C15H10Te2 (P-1)

This crystal was modelled from C15H10O2 (P-1) by replacing O by Te.

How was it computed?
The geometry is from r2SCAN+D3(BJ) (our DFT code, 500 eV cutoff) under symmetry constraints. Values from the hybrid HSE06+D3 (VASP) follow a separate relaxation.

Computing times, on virtual CPUs of a shared AMD EPYC server
Method | k-points | One run
r2SCAN+D3(BJ) (our DFT code) | 8×3×2 | 95 s on 2 CPUs
r2SCAN+D3(BJ) (VASP) | 8×3×2 | not given
r2SCAN (our DFT code) | 8×3×2 | 4 min on 6 CPUs
r2SCAN-L (VASP) | 8×3×2 | not given
HSE06+D3 (VASP) | 4×2×1 | not given
One run is the wall time to compute the 54-atom cell from scratch, at fixed geometry with those k-points, plus any analysis of its bands, orbitals and charges, which differs between methods. Semilocal runs correct the energies, forces and stresses of HSE06+D3 (VASP) for a coarse k-mesh, and a single run's time leaves them out.

An atom moved by 2.0 Å as the cell relaxed, so its bonds may not be those that it was built with. The cell's proportions changed by 30% as it relaxed. Spin-orbit coupling is left out of the properties listed below, though the crystal holds Te. The formation energy's elemental references include diamond-cubic C. HSE06+D3 (VASP): In tests on layered crystals, this functional mostly had a layer's own lattice within 1%, but put the layers 2 to 3% too far apart. The HSE06+D3 k-mesh is coarse, which can put its gap about 0.05 eV off.

What does the calculation predict?
Property | Method and value
Band gap (eV) | r2SCAN+D3(BJ) gives 0.50, HSE06+D3 gives 1.24
Formation energy (eV/atom) | r2SCAN+D3(BJ) gives 0.098
Volume per atom (Å³) | r2SCAN+D3(BJ) gives 11.70, HSE06+D3 gives 12.38

In r2SCAN+D3(BJ) the gap is nearly direct; the valence edge is mainly Te p; the conduction edge is mainly C p and Te p.

What is known of its stability?
In r2SCAN+D3(BJ) it is unstable against its elements.

Where are the atoms?
The crystal is triclinic (P-1). Its primitive cell in fractional coordinates:
a, b, c = 4.305, 9.778, 16.065 Å; α, β, γ = 95.9°, 110.06°, 87.78°
H 0.9507 0.0534 0.3738
H 0.0493 0.9466 0.6262
H 0.8067 0.8115 0.3544
H 0.1933 0.1885 0.6456
H 0.896 0.655 0.2325
H 0.104 0.345 0.7675
H 0.0914 0.7519 0.1225
H 0.9086 0.2481 0.8775
H 0.3634 0.1328 0.9993
H 0.6366 0.8672 0.0007
H 0.4258 0.3822 0.9959
H 0.5742 0.6178 0.0041
H 0.3876 0.5437 0.1228
H 0.6124 0.4563 0.8772
H 0.2917 0.46 0.2481
H 0.7083 0.54 0.7519
H 0.2539 0.9449 0.0662
H 0.7461 0.0551 0.9338
H 0.6225 0.3359 0.5312
H 0.3775 0.6641 0.4688
C 0.9974 0.9876 0.3211
C 0.0026 0.0124 0.6789
C 0.9157 0.8511 0.31
C 0.0843 0.1489 0.69
C 0.957 0.7629 0.2392
C 0.043 0.2371 0.7608
C 0.0669 0.8161 0.179
C 0.9331 0.1839 0.821
C 0.1429 0.9579 0.1868
C 0.8571 0.0421 0.8132
C 0.3466 0.2056 0.0532
C 0.6534 0.7944 0.9468
C 0.3804 0.3433 0.0514
C 0.6196 0.6567 0.9486
C 0.3576 0.4343 0.123
C 0.6424 0.5657 0.877
C 0.305 0.3869 0.1944
C 0.695 0.6131 0.8056
C 0.2585 0.2452 0.1986
C 0.7415 0.7548 0.8014
C 0.2028 0.1891 0.2714
C 0.7972 0.8109 0.7286
C 0.1214 0.0466 0.2617
C 0.8786 0.9534 0.7383
C 0.2325 0.0125 0.1219
C 0.7675 0.9875 0.8781
C 0.2801 0.153 0.1246
C 0.7199 0.847 0.8754
C 0.2509 0.2701 0.3563
C 0.7491 0.7299 0.6437
Te 0.5636 0.1816 0.4701
Te 0.4364 0.8184 0.5299
Te 0.0485 0.4536 0.3788
Te 0.9515 0.5464 0.6212